Relaxed structures: C

In pure C, one C atom in 54 was replaced by B or Ge. All runs used one cell of 54 atoms, in which the atoms and the lattice relaxed.

Ge substituting for C in C (Fd-3m), 1 in 54, relaxed in PBEsol (VASP):
{"group": "F-43m", "cell": {"a": 10.799}, "sites": [["C", "4c", 0.25, 0.25, 0.25], ["C", "16e", 0.0833, 0.0833, 0.5833], ["C", "16e", 0.0946, 0.0946, 0.9054], ["C", "16e", 0.1665, 0.1665, 0.6665], ["C", "16e", 0.1665, 0.1665, 0.3335], ["C", "24f", 0, 0, 0.3336], ["C", "24g", 0.0825, 0.25, 0.75], ["C", "48h", 0.0015, 0.169, 0.831], ["C", "48h", 0.0831, 0.0831, 0.2504], ["Ge", "4a", 0, 0, 0]]}
